Orthorhombic BaSr2RhO5 from first principles

The starting structure is a calculated one, made by putting other elements into a structure from the Materials Project or the Crystallography Open Database and relaxing it with the learned potential PET-OMat.

How was it computed?
Structure relaxed by r2SCAN in our DFT code. Also run on that structure: the hybrid HSE06 (our DFT code). Relaxed separately: PBEsol (our DFT code).

Computing times, on virtual CPUs of a shared AMD EPYC server
Method | k-points | One run
r2SCAN (our DFT code) | 9×9×9 | 1.8 min on 2 CPUs
r2SCAN (VASP) | 9×9×9 | not given
PBEsol (our DFT code) | 9×9×9 | 2.1 min on 1 CPU
r2SCAN (our DFT code, second run) | 9×9×9 | 78 s on 2 CPUs
HSE06 (our DFT code) | 9×9×9 | 2.1 min on 16 CPUs
HSEsol (our DFT code) | 5×5×5 | 69 s on 4 CPUs
PBEsol+DMFT (w2dynamics) | 10×10×10 | not given
One run is the wall time to compute the 9-atom cell from scratch, at fixed geometry with those k-points, plus any analysis of its bands, orbitals and charges, which differs between methods. DMFT's k-points and times are for primitive cells, which can have fewer atoms, and one run covers its bands and all the iterations of its loop.

r2SCAN tends to overstate a metal's moments. HSE06 tends to make a metal's bands too wide and its moments too large, so a GGA is often nearer to measurement. The density of states is a broadened average over interpolated bands, and can be 20% or more from the value at the Fermi level itself. The spins were started parallel, and another order may lie lower.

What does the calculation predict?
Property | Method and value
Formation energy (eV/atom) | r2SCAN gives −2.383
Spin moment per atom (μB) | r2SCAN gives 0.11, HSE06 gives 0.11, PBEsol gives 0.00
Volume per atom (Å³) | r2SCAN gives 15.09
Density of states at E_F (states/eV per atom) | r2SCAN gives 0.27, HSE06 gives 0.07, PBEsol gives 0.43

It has no band gap in r2SCAN, and the states at the Fermi level are mainly Rh d and O p. It has none in HSE06 either. Dynamical mean-field theory (PBEsol+DMFT in w2dynamics; U = 4.5 eV and J = 0.67 eV on Rh d; a static U of 8 eV on O p) describes the paramagnet at 600 K. Such results depend on U and J, and some true Mott insulators stay metals. The paramagnet is a metal whose quasiparticles are damped, so its mass enhancement is rough. It has a mass enhancement of 1.6 and no large unscreened d moment.

What is known of its stability?
At 0 K, PBEsol finds no imaginary vibration at the zone centre, though the machine-learned potential SevenNet-0 finds it unstable, with imaginary vibration in a supercell of 72 atoms (down to 94i cm⁻¹).

Where are the atoms?
The crystal is orthorhombic (Immm). Its primitive cell in POSCAR format:
BaSr2RhO5
1.0
3.842 0 0
0 5.9849 0
-1.921 -2.9924 5.908
O Sr Rh Ba
5 2 1 1
Direct
0 0.5 0
0.3729 0.6085 0.7457
0.6271 0.3915 0.2543
0.3729 0.1373 0.7457
0.6271 0.8627 0.2543
0.7872 0.2872 0.5743
0.2128 0.7128 0.4257
0.5 0.5 0
0 0 0